Hexagonal MgLu2B6 from first principles

This crystal was derived from MgSc2B6 (P6/mmm) by replacing Sc by Lu, then rearranging the Mg and Lu atoms into a pattern of space group P63/mmc.

How was it computed?
Structure relaxed by r2SCAN in our DFT code. Relaxed separately: PBEsol (our DFT code) and the machine-learned potential MACE-MPA-0.

Computing times, on virtual CPUs of a shared AMD EPYC server
Method | k-points | One run
r2SCAN (our DFT code) | 7×7×5 | 57 s on 1 CPU
r2SCAN (VASP) | 7×7×5 | not given
PBEsol (our DFT code) | 7×7×5 | 42 s on 1 CPU
mTASK (VASP) | 7×7×5 | not given
r2SCAN+SOC (our DFT code) | 7×7×5 | 1.9 min on 2 CPUs
HSE06 (our DFT code) | 7×7×5 | 1.8 min on 8 CPUs
MACE-MPA-0 | n/a | under 1 s on 1 CPU
One run is the wall time to compute the 18-atom cell from scratch, at fixed geometry with those k-points, plus any analysis of its bands, orbitals and charges, which differs between methods.

The density of states is a broadened average over interpolated bands, and can be 20% or more from the value at the Fermi level itself.

Where are the atoms?
The crystal is hexagonal (P63/mmc). Its primitive cell in POSCAR format:
MgLu2B6
1.0
5.506 0 0
-2.753 4.7683 0
0 0 7.3264
B Mg Lu
12 2 4
Direct
0.3333 0.9993 0.25
0.3333 0.9993 0.75
0.6673 0.9993 0.25
0.6673 0.9993 0.75
0.3333 0.3333 0.25
0.3333 0.3333 0.75
0.6673 0.6674 0.25
0.6673 0.6674 0.75
0.0014 0.3333 0.25
0.0014 0.3333 0.75
0.0014 0.6674 0.25
0.0014 0.6674 0.75
0.0007 0 0
0.334 0.6667 0.5
0.0007 0 0.5
0.334 0.6667 0
0.6673 0.3333 0
0.6673 0.3333 0.5

What does the calculation predict?
Property | Method and value
Formation energy (eV/atom) | r2SCAN gives −0.548, PBEsol gives −0.518, MACE-MPA-0 gives −0.519
Volume per atom (Å³) | r2SCAN gives 10.69, PBEsol gives 10.48, MACE-MPA-0 gives 10.59
Bulk modulus (GPa) | PBEsol gives 174, MACE-MPA-0 gives 180
Density of states within 0.4 eV of E_F (states/eV per atom) | r2SCAN gives 0.24, PBEsol gives 0.28

It has no band gap in r2SCAN, and the states at the Fermi level are mainly B p and Lu d. It has none in HSE06 either.

What is known of its stability?
At 0 K, PBEsol finds no imaginary vibration at the zone centre. In r2SCAN another ordering, of space group P6/mmm, lies 21 meV/atom lower.